Relaxed structures: CuBS2

In CuBS2, a fraction x of the Cu atoms was replaced by Ag. Every composition used one cell of 8 atoms with 2 of these sites, and the atoms and the lattice relaxed.

CuBS2 (I-42d), relaxed in r2SCAN (VASP):
{"group": "I-42d", "cell": {"a": 4.988, "c": 9.034}, "sites": [["B", "4b", 0, 0, 0.5], ["Cu", "4a", 0, 0, 0], ["S", "8d", 0.1967, 0.75, 0.625]]}

CuAgB2S4 (I-4), relaxed in PBEsol (VASP):
{"group": "I-4", "cell": {"a": 5.152, "c": 8.893}, "sites": [["Ag", "2c", 0, 0.5, 0.25], ["B", "2b", 0, 0, 0.5], ["B", "2d", 0, 0.5, 0.75], ["Cu", "2a", 0, 0, 0], ["S", "8g", 0.1813, 0.7385, 0.6189]]}

CuAgB2S4 (I-4), relaxed in LDA (GPAW):
{"group": "I-4", "cell": {"a": 5.093, "c": 8.877}, "sites": [["Ag", "2c", 0, 0.5, 0.25], ["B", "2b", 0, 0, 0.5], ["B", "2d", 0, 0.5, 0.75], ["Cu", "2a", 0, 0, 0], ["S", "8g", 0.1829, 0.7383, 0.6189]]}

AgBS2 (I-42d), relaxed in r2SCAN (VASP):
{"group": "I-42d", "cell": {"a": 5.491, "c": 8.545}, "sites": [["Ag", "4a", 0, 0, 0], ["B", "4b", 0, 0, 0.5], ["S", "8d", 0.1604, 0.75, 0.625]]}

AgBS2 (I-42d), relaxed in PBEsol (VASP):
{"group": "I-42d", "cell": {"a": 5.387, "c": 8.635}, "sites": [["Ag", "4a", 0, 0, 0], ["B", "4b", 0, 0, 0.5], ["S", "8d", 0.1647, 0.75, 0.625]]}

AgBS2 (I-42d), relaxed in LDA (GPAW):
{"group": "I-42d", "cell": {"a": 5.316, "c": 8.645}, "sites": [["Ag", "4a", 0, 0, 0], ["B", "4b", 0, 0, 0.5], ["S", "8d", 0.1667, 0.75, 0.625]]}
